CoNi2Cu4 (Imm2)

The starting structure is that of Cu (Fm-3m), with 1/7 of the Cu replaced by Co and 2/7 of the Cu replaced by Ni in one ordered arrangement.

Structure relaxed by PBE in the program VASP. Relaxed separately: the machine-learned potential MACE-MPA-0.

Computing times, on virtual CPUs of a shared server
Method | k-points | One run
PBE (VASP) | 14×14×14 | 7.7 min on 16 CPUs
MACE-MPA-0 | n/a | under 1 s on 1 CPU
One run is the wall time to compute the 7-atom cell from scratch, at fixed geometry with those k-points, plus any analysis of its bands, orbitals and charges, which differs between methods.

The density of states is a broadened average over interpolated bands, and can be 20% or more from the value at the Fermi level itself. The spins were started parallel, and another order may lie lower. The k-mesh alone can make changes of about 3% in the density of states, so its trend here is hardly resolved.

{"space_group": "Imm2 (No. 44)", "abc_angstrom": [2.504, 3.636, 17.658], "angles": [90, 90, 90], "sites": [["Co", "2a", 0, 0, 0.426], ["Ni", "2a", 0, 0, 0.7163], ["Ni", "2a", 0, 0, 0.286], ["Cu", "2a", 0, 0, 0.9984], ["Cu", "2a", 0, 0, 0.5721], ["Cu", "2a", 0, 0, 0.1451], ["Cu", "2a", 0, 0, 0.8561]]}

At 0 K, MACE-MPA-0 finds no imaginary vibration in a supercell of 56 atoms. In PBE it is unstable against its elements.

Property | PBE | MACE-MPA-0
Formation energy (eV/atom) | 0.076 | 0.075
Spin moment per atom (μB) | 0.32 | n/a
Volume per atom (Å³) | 11.48 | 11.50
Bulk modulus (GPa) | n/a | 154
Density of states at E_F (states/eV per atom) | 1.05 | n/a

It has no band gap in PBE, and the states at the Fermi level are mainly Ni d and Co d.